Relaxed structures: VMoC

In VMoC, every Mo atom was replaced by Nb or W. Each began in the structure of VMoC, and the atoms and the lattice relaxed within its symmetry.

VMoC (I-4m2), relaxed in LDA (VASP):
{"group": "I-4m2", "cell": {"a": 4.136, "c": 8.004}, "sites": [["C", "2b", 0, 0, 0.5], ["C", "2d", 0, 0.5, 0.75], ["Mo", "4f", 0, 0.5, 0.5018], ["V", "4e", 0, 0, 0.2518]]}

VMoC (I-4m2), relaxed in r2SCAN (our DFT code):
{"group": "I-4m2", "cell": {"a": 4.185, "c": 8.098}, "sites": [["C", "2b", 0, 0, 0.5], ["C", "2d", 0, 0.5, 0.75], ["Mo", "4f", 0, 0.5, 0.5032], ["V", "4e", 0, 0, 0.2531]]}

VNbC (I-4m2), unstable to distortion according to a learned potential, relaxed in LDA (VASP):
{"group": "I-4m2", "cell": {"a": 4.23, "c": 8.403}, "sites": [["C", "2b", 0, 0, 0.5], ["C", "2d", 0, 0.5, 0.75], ["Nb", "4f", 0, 0.5, 0.5048], ["V", "4e", 0, 0, 0.2641]]}

VNbC (I-4m2), unstable to distortion according to a learned potential, relaxed in r2SCAN (our DFT code):
{"group": "I-4m2", "cell": {"a": 4.271, "c": 8.493}, "sites": [["C", "2b", 0, 0, 0.5], ["C", "2d", 0, 0.5, 0.75], ["Nb", "4f", 0, 0.5, 0.5071], ["V", "4e", 0, 0, 0.2656]]}

VNbC (I-4m2), held on the lattice of VMoC, relaxed in PBEsol (our DFT code):
{"group": "I-4m2", "cell": {"a": 4.155, "c": 8.064}, "sites": [["C", "2b", 0, 0, 0.5], ["C", "2d", 0, 0.5, 0.75], ["Nb", "4f", 0, 0.5, 0.0022], ["V", "4e", 0, 0, 0.2578]]}

VNbC (I-4m2), held on the lattice of VMoC, relaxed in LDA (VASP):
{"group": "I-4m2", "cell": {"a": 4.136, "c": 8.004}, "sites": [["C", "2b", 0, 0, 0.5], ["C", "2d", 0, 0.5, 0.75], ["Nb", "4f", 0, 0.5, 0.0045], ["V", "4e", 0, 0, 0.2565]]}

VNbC (I-4m2), held on the lattice of VMoC, relaxed in r2SCAN (our DFT code):
{"group": "I-4m2", "cell": {"a": 4.185, "c": 8.099}, "sites": [["C", "2b", 0, 0, 0.5], ["C", "2d", 0, 0.5, 0.75], ["Nb", "4f", 0, 0.5, 0.0019], ["V", "4e", 0, 0, 0.2582]]}
